Relaxed structures: Ti6O11

In Ti6O11, one O atom in 22 (site 3 of 11) was replaced by N, S or Cl. All runs used one cell of 34 atoms, in which the atoms and the lattice relaxed.

Ti6O11 (P-1), spin-polarized, relaxed in r2SCAN:
{"group": "P-1", "cell": {"a": 5.557, "b": 7.114, "c": 9.722, "alpha": 89.92, "beta": 79.51, "gamma": 71.52}, "sites": [["O", "2i", 0.0144, 0.5958, 0.1087], ["O", "2i", 0.0542, 0.9264, 0.2424], ["O", "2i", 0.0985, 0.141, 0.4739], ["O", "2i", 0.1236, 0.484, 0.6106], ["O", "2i", 0.1842, 0.7034, 0.8561], ["O", "2i", 0.211, 0.0432, 0.9671], ["O", "2i", 0.3423, 0.2366, 0.2165], ["O", "2i", 0.3606, 0.5788, 0.3466], ["O", "2i", 0.4043, 0.8007, 0.5761], ["O", "2i", 0.436, 0.1411, 0.7038], ["O", "2i", 0.4719, 0.3275, 0.9347], ["Ti", "2i", 0.1779, 0.3053, 0.0681], ["Ti", "2i", 0.1855, 0.8028, 0.062], ["Ti", "2i", 0.2245, 0.3632, 0.4179], ["Ti", "2i", 0.231, 0.86, 0.415], ["Ti", "2i", 0.3099, 0.9291, 0.7558], ["Ti", "2i", 0.3111, 0.4261, 0.758]]}

Ti6O11 (P-1), spin-polarized, relaxed in PBEsol (doubtful):
{"group": "P-1", "cell": {"a": 5.526, "b": 7.1, "c": 9.668, "alpha": 90.04, "beta": 100.32, "gamma": 108.58}, "sites": [["O", "2i", 0.0141, 0.4051, 0.8907], ["O", "2i", 0.0568, 0.071, 0.7571], ["O", "2i", 0.0975, 0.8579, 0.5235], ["O", "2i", 0.1201, 0.5142, 0.3903], ["O", "2i", 0.1858, 0.2989, 0.1454], ["O", "2i", 0.2108, 0.9549, 0.0334], ["O", "2i", 0.3378, 0.7614, 0.7824], ["O", "2i", 0.3623, 0.4211, 0.6514], ["O", "2i", 0.4059, 0.1987, 0.4251], ["O", "2i", 0.4315, 0.8576, 0.2956], ["O", "2i", 0.4723, 0.6705, 0.0652], ["Ti", "2i", 0.1781, 0.693, 0.935], ["Ti", "2i", 0.1813, 0.1963, 0.9397], ["Ti", "2i", 0.2287, 0.1369, 0.5878], ["Ti", "2i", 0.2293, 0.64, 0.5821], ["Ti", "2i", 0.3102, 0.0737, 0.2423], ["Ti", "2i", 0.3136, 0.5757, 0.2427]]}

N substituting for O (site 3 of 11) in Ti6O11 (P-1), 1 in 22, spin-polarized, relaxed in r2SCAN:
34
Lattice="5.5659 -0.0089 0.0034 2.2571 6.7464 -0.0099 1.7394 -0.5646 9.5438" pbc="T T T"
O 6.609 6.43 0.313
Ti 1.812 2.011 0.638
O 4.574 4.495 0.621
Ti 2.958 5.362 0.582
O 1.615 3.94 1.018
O 5.474 1.922 1.383
O 2.823 1.473 2.053
Ti 4.431 0.317 2.337
Ti 5.522 3.721 2.327
O 2.805 6.097 2.293
O 5.598 5.612 2.821
O 3.952 3.693 3.283
O 6.744 3.279 3.699
O 4.494 1.105 4.031
Ti 2.768 2.178 3.998
Ti 3.938 5.613 3.979
N 1.685 0.676 4.53
O 7.869 5.495 5.016
Ti 5.679 0.623 5.55
O 5.053 5.051 5.498
Ti 6.749 3.968 5.564
O 2.862 2.948 5.808
O 5.635 2.469 6.245
O 3.93 0.571 6.727
Ti 3.992 2.458 7.225
Ti 5.157 5.866 7.187
O 6.729 0.048 7.255
O 6.737 4.713 7.482
O 4.105 4.253 8.171
O 7.946 2.207 8.498
O 4.988 1.673 8.921
Ti 7.77 4.147 8.888
Ti 6.607 0.785 8.953
O 2.95 -0.26 9.238

N substituting for O (site 3 of 11) in Ti6O11 (P-1), 1 in 22, spin-polarized, relaxed in PBEsol (doubtful):
34
Lattice="5.5335 -0.0013 -0.0084 2.2532 6.7339 -0.0148 1.7083 -0.5611 9.4931" pbc="T T T"
O 6.575 6.412 0.3
Ti 1.794 2.031 0.61
O 4.549 4.481 0.602
Ti 2.92 5.365 0.555
O 1.606 3.936 1.02
O 5.433 1.931 1.371
O 2.789 1.484 2.049
Ti 4.401 0.335 2.295
Ti 5.489 3.724 2.304
O 2.815 6.103 2.279
O 5.584 5.602 2.788
O 3.931 3.69 3.273
O 6.709 3.273 3.704
Ti 3.91 5.61 3.917
O 4.464 1.111 4.008
Ti 2.773 2.136 3.972
N 1.681 0.674 4.524
O 7.818 5.489 4.96
Ti 5.644 0.608 5.531
Ti 6.695 3.991 5.516
O 5.046 5.042 5.454
O 2.805 2.957 5.769
O 5.581 2.475 6.193
O 3.878 0.58 6.691
O 6.659 0.047 7.2
Ti 3.974 2.433 7.172
Ti 5.098 5.845 7.166
O 6.709 4.694 7.412
O 4.064 4.237 8.104
O 7.885 2.229 8.439
Ti 6.571 0.798 8.912
O 4.948 1.69 8.867
Ti 7.707 4.144 8.857
O 2.915 -0.243 9.173

S substituting for O (site 3 of 11) in Ti6O11 (P-1), 1 in 22, spin-polarized, relaxed in r2SCAN:
34
Lattice="5.6384 0.0805 -0.0584 2.3968 6.9123 -0.0915 1.6463 -0.6266 9.5537" pbc="T T T"
O 6.811 6.721 0.213
O 4.749 4.727 0.5
Ti 3.128 5.577 0.479
Ti 1.869 2.107 0.594
O 1.735 4.089 0.922
O 5.64 2.096 1.249
O 2.942 1.573 1.98
Ti 5.838 3.865 2.118
O 2.861 6.167 2.237
Ti 4.353 0.236 2.312
O 5.726 5.793 2.728
O 4.145 3.806 3.049
O 6.935 3.492 3.6
Ti 3.033 2.506 3.854
Ti 3.866 5.487 3.937
O 4.535 1.17 3.982
S 1.776 0.72 4.584
O 7.894 5.655 4.934
O 5.061 5.051 5.432
Ti 5.42 0.555 5.603
Ti 6.74 3.964 5.553
O 2.937 3.063 5.751
O 5.633 2.511 6.201
O 3.849 0.57 6.744
Ti 5.173 5.991 7.086
Ti 3.977 2.536 7.226
O 6.684 0.064 7.271
O 6.78 4.85 7.387
O 4.137 4.364 8.131
O 7.994 2.33 8.397
Ti 7.869 4.3 8.77
Ti 6.605 0.869 8.943
O 5.003 1.73 8.864
O 2.885 -0.308 9.236

S substituting for O (site 3 of 11) in Ti6O11 (P-1), 1 in 22, spin-polarized, relaxed in PBEsol (doubtful):
34
Lattice="5.5918 0.0961 -0.0716 2.3962 6.9126 -0.0936 1.6078 -0.6173 9.4797" pbc="T T T"
O 6.782 6.707 0.193
Ti 3.069 5.576 0.427
Ti 1.868 2.11 0.532
O 4.713 4.714 0.476
O 1.732 4.061 0.934
O 5.611 2.129 1.269
O 2.904 1.593 1.967
Ti 5.756 3.932 2.095
O 2.867 6.182 2.221
Ti 4.349 0.258 2.28
O 5.697 5.808 2.685
O 4.096 3.826 3.038
O 6.857 3.498 3.597
Ti 3.042 2.46 3.792
O 4.469 1.185 3.947
Ti 3.815 5.534 3.896
S 1.731 0.741 4.55
O 7.838 5.667 4.87
O 5.088 5.078 5.359
Ti 6.684 3.997 5.476
Ti 5.394 0.551 5.652
O 2.891 3.083 5.655
O 5.591 2.533 6.124
O 3.734 0.605 6.69
Ti 3.96 2.5 7.15
Ti 5.101 5.972 7.071
O 6.568 0.061 7.208
O 6.753 4.843 7.285
O 4.084 4.364 8.028
O 7.903 2.361 8.311
Ti 7.796 4.293 8.721
O 4.949 1.784 8.795
Ti 6.577 0.902 8.903
O 2.858 -0.257 9.151

Cl substituting for O (site 3 of 11) in Ti6O11 (P-1), 1 in 22, spin-polarized, relaxed in r2SCAN:
34
Lattice="5.6327 0.084 -0.0742 2.3989 6.917 -0.0907 1.6172 -0.615 9.5673" pbc="T T T"
O 6.824 6.725 0.208
O 4.755 4.75 0.485
Ti 3.117 5.595 0.488
Ti 1.868 2.105 0.597
O 1.755 4.099 0.922
O 5.635 2.106 1.233
O 2.925 1.557 1.998
Ti 5.856 3.874 2.072
Ti 4.348 0.239 2.333
O 2.873 6.192 2.265
O 5.705 5.801 2.743
O 4.138 3.791 2.999
O 6.914 3.486 3.579
Ti 3.041 2.555 3.842
Ti 3.904 5.429 3.907
O 4.501 1.167 3.998
Cl 1.742 0.748 4.59
O 7.907 5.702 4.923
O 5.052 5.12 5.405
Ti 6.73 3.997 5.522
Ti 5.315 0.549 5.692
O 2.918 3.059 5.747
O 5.608 2.508 6.17
O 3.811 0.577 6.729
O 6.645 0.093 7.243
Ti 3.946 2.553 7.236
Ti 5.118 5.933 7.183
O 6.777 4.858 7.372
O 4.099 4.381 8.135
O 7.957 2.349 8.393
Ti 7.837 4.31 8.77
Ti 6.58 0.885 8.939
O 4.972 1.743 8.873
O 2.857 -0.27 9.247

Cl substituting for O (site 3 of 11) in Ti6O11 (P-1), 1 in 22, spin-polarized, relaxed in PBEsol (doubtful):
34
Lattice="5.5894 0.0905 -0.0767 2.3887 6.894 -0.0967 1.599 -0.6182 9.4961" pbc="T T T"
O 6.788 6.692 0.19
Ti 3.059 5.576 0.447
Ti 1.874 2.093 0.538
O 4.715 4.714 0.471
O 1.748 4.055 0.931
O 5.606 2.121 1.249
O 2.878 1.56 1.98
Ti 5.778 3.918 2.06
Ti 4.331 0.268 2.31
O 2.857 6.175 2.25
O 5.646 5.796 2.716
O 4.083 3.762 2.965
O 6.834 3.472 3.584
Ti 3.007 2.513 3.804
Ti 3.863 5.425 3.84
O 4.456 1.17 3.98
Cl 1.718 0.737 4.559
O 7.858 5.674 4.859
O 5.046 5.104 5.343
Ti 6.686 4.015 5.486
Ti 5.289 0.539 5.688
O 2.868 3.045 5.696
O 5.576 2.504 6.104
O 3.737 0.591 6.698
Ti 5.087 5.9 7.123
O 6.578 0.071 7.167
Ti 3.951 2.532 7.176
O 6.759 4.839 7.298
O 4.085 4.352 8.048
O 7.898 2.348 8.318
Ti 7.784 4.275 8.741
O 4.943 1.763 8.808
Ti 6.574 0.881 8.887
O 2.854 -0.252 9.17
